Relaxed structures: NbRu2Al

In NbRu2Al, every Ru atom was replaced by Rh, Ir or Pt. Each began in the structure of NbRu2Al, and the atoms and the lattice relaxed within its symmetry.

NbRu2Al (Fm-3m), relaxed in BLYP (Quantum ESPRESSO):
{"group": "Fm-3m", "cell": {"a": 6.271}, "sites": [["Al", "4b", 0, 0, 0.5], ["Nb", "4a", 0, 0, 0], ["Ru", "8c", 0.25, 0.25, 0.25]]}

NbRu2Al (Fm-3m), relaxed in MS1 (VASP):
{"group": "Fm-3m", "cell": {"a": 6.147}, "sites": [["Al", "4b", 0, 0, 0.5], ["Nb", "4a", 0, 0, 0], ["Ru", "8c", 0.25, 0.25, 0.25]]}

NbRh2Al (Fm-3m), unstable to distortion according to a learned potential, relaxed in PBEsol (GPAW):
{"group": "Fm-3m", "cell": {"a": 6.183}, "sites": [["Al", "4b", 0, 0, 0.5], ["Nb", "4a", 0, 0, 0], ["Rh", "8c", 0.25, 0.25, 0.25]]}

NbRh2Al (Fm-3m), unstable to distortion according to a learned potential, relaxed in BLYP (Quantum ESPRESSO):
{"group": "Fm-3m", "cell": {"a": 6.332}, "sites": [["Al", "4b", 0, 0, 0.5], ["Nb", "4a", 0, 0, 0], ["Rh", "8c", 0.25, 0.25, 0.25]]}

NbRh2Al (Fm-3m), unstable to distortion according to a learned potential, relaxed in MS1 (VASP):
{"group": "Fm-3m", "cell": {"a": 6.194}, "sites": [["Al", "4b", 0, 0, 0.5], ["Nb", "4a", 0, 0, 0], ["Rh", "8c", 0.25, 0.25, 0.25]]}

NbIr2Al (Fm-3m), unstable to distortion according to a learned potential, relaxed in PBEsol (GPAW):
{"group": "Fm-3m", "cell": {"a": 6.218}, "sites": [["Al", "4b", 0, 0, 0.5], ["Ir", "8c", 0.25, 0.25, 0.25], ["Nb", "4a", 0, 0, 0]]}

NbIr2Al (Fm-3m), unstable to distortion according to a learned potential, relaxed in BLYP (Quantum ESPRESSO):
{"group": "Fm-3m", "cell": {"a": 6.374}, "sites": [["Al", "4b", 0, 0, 0.5], ["Ir", "8c", 0.25, 0.25, 0.25], ["Nb", "4a", 0, 0, 0]]}

NbIr2Al (Fm-3m), unstable to distortion according to a learned potential, relaxed in MS1 (VASP):
{"group": "Fm-3m", "cell": {"a": 6.223}, "sites": [["Al", "4b", 0, 0, 0.5], ["Ir", "8c", 0.25, 0.25, 0.25], ["Nb", "4a", 0, 0, 0]]}

NbPt2Al (Fm-3m), unstable to distortion according to a learned potential, relaxed in PBEsol (GPAW):
{"group": "Fm-3m", "cell": {"a": 6.316}, "sites": [["Al", "4b", 0, 0, 0.5], ["Nb", "4a", 0, 0, 0], ["Pt", "8c", 0.25, 0.25, 0.25]]}

NbPt2Al (Fm-3m), unstable to distortion according to a learned potential, relaxed in BLYP (Quantum ESPRESSO):
{"group": "Fm-3m", "cell": {"a": 6.482}, "sites": [["Al", "4b", 0, 0, 0.5], ["Nb", "4a", 0, 0, 0], ["Pt", "8c", 0.25, 0.25, 0.25]]}

NbPt2Al (Fm-3m), unstable to distortion according to a learned potential, relaxed in MS1 (VASP):
{"group": "Fm-3m", "cell": {"a": 6.316}, "sites": [["Al", "4b", 0, 0, 0.5], ["Nb", "4a", 0, 0, 0], ["Pt", "8c", 0.25, 0.25, 0.25]]}

NbPt2Al (Fm-3m), held on the lattice of NbRu2Al, relaxed in r2SCAN (VASP):
{"group": "Fm-3m", "cell": {"a": 6.155}, "sites": [["Al", "4b", 0, 0, 0.5], ["Nb", "4a", 0, 0, 0], ["Pt", "8c", 0.25, 0.25, 0.25]]}

NbPt2Al (Fm-3m), held on the lattice of NbRu2Al, relaxed in PBEsol (GPAW):
{"group": "Fm-3m", "cell": {"a": 6.125}, "sites": [["Al", "4b", 0, 0, 0.5], ["Nb", "4a", 0, 0, 0], ["Pt", "8c", 0.25, 0.25, 0.25]]}

NbPt2Al (Fm-3m), held on the lattice of NbRu2Al, relaxed in BLYP (Quantum ESPRESSO):
{"group": "Fm-3m", "cell": {"a": 6.27}, "sites": [["Al", "4b", 0, 0, 0.5], ["Nb", "4a", 0, 0, 0], ["Pt", "8c", 0.25, 0.25, 0.25]]}

NbPt2Al (Fm-3m), held on the lattice of NbRu2Al, relaxed in MS1 (VASP):
{"group": "Fm-3m", "cell": {"a": 6.147}, "sites": [["Al", "4b", 0, 0, 0.5], ["Nb", "4a", 0, 0, 0], ["Pt", "8c", 0.25, 0.25, 0.25]]}
